Crystal record: SrFeRhAs2 (I-4m2)

The starting structure is a calculated one, made by putting other elements into a structure from the Materials Project or the Crystallography Open Database and relaxing it with the learned potential PET-OMat.

Our DFT code relaxed the cell in r2SCAN, with our DFT code's soft PAW datasets, plane waves to 500 eV, Gaussian smearing of 0.1 eV. That geometry also served for the hybrid HSE06 (our DFT code). A copy was also relaxed with PBEsol (our DFT code) and the machine-learned potential PET-OMat-S.

Computing times, on virtual CPUs of a shared AMD EPYC server
Method | k-points | One run
r2SCAN (our DFT code) | 10×10×10 | 86 s on 1 CPU
r2SCAN (VASP) | 10×10×10 | not given
PBEsol (our DFT code) | 10×10×10 | 53 s on 1 CPU
v2-sregTM (VASP) | 10×10×10 | not given
r2SCAN+rVV10 (our DFT code) | 10×10×10 | 36 s on 1 CPU
HSE06 (our DFT code) | 10×10×10 | 52 s on 12 CPUs
PET-OMat-S | n/a | under 1 s on 1 CPU
PBEsol+DMFT (w2dynamics) | 10×10×10 | not given
One run is the wall time to compute the 5-atom cell from scratch, at fixed geometry with those k-points, plus any analysis of its bands, orbitals and charges, which differs between methods. DMFT's k-points and times are for primitive cells, which can have fewer atoms, and one run covers its bands and all the iterations of its loop.

The properties listed below are for a state with no moment on Fe. HSE06 tends to make a metal's bands too wide and its moments too large, so a GGA is often nearer to measurement. The density of states is a broadened average over interpolated bands, and can be 20% or more from the value at the Fermi level itself.

Property | r2SCAN | HSE06 | PBEsol | PET-OMat-S
Formation energy (eV/atom) | −0.654 | n/a | −0.692 | −0.658
Volume per atom (Å³) | 19.13 | n/a | 18.48 | 19.51
Bulk modulus (GPa) | n/a | n/a | 86 | 68
Density of states at E_F (states/eV per atom) | 0.41 | 0.30 | 0.48 | n/a
Shear modulus (GPa) | n/a | n/a | 43 | 30
Debye temperature from elasticity (K) | n/a | n/a | 309 | 261
Highest phonon at Γ (cm⁻¹) | n/a | n/a | 289 | 266

It has no band gap in r2SCAN. It has none in HSE06 either. Dynamical mean-field theory (PBEsol+DMFT in w2dynamics; U = 6.6 eV and J = 0.82 eV on Fe d; U = 4.5 eV and J = 0.67 eV on Rh d; a static U of 2 eV on As p) describes the paramagnet at 600 K. Such results depend on U and J, and some true Mott insulators stay metals. The paramagnet is a Fermi liquid. It has a mass enhancement of 1.4 and no large unscreened d moment.

At 0 K, PBEsol finds no imaginary vibration at the zone centre.

The crystal is tetragonal (I-4m2). Its primitive cell in extended XYZ format, in Å:
5
Lattice="0 3.9923 0 -3.9923 0 0 -1.9961 1.9961 6.0015" pbc="T T T"
Fe -1.996 3.992 3.001
As -3.992 3.992 4.286
As -1.996 1.996 1.715
Sr 0 0 0
Rh -3.992 1.996 3.001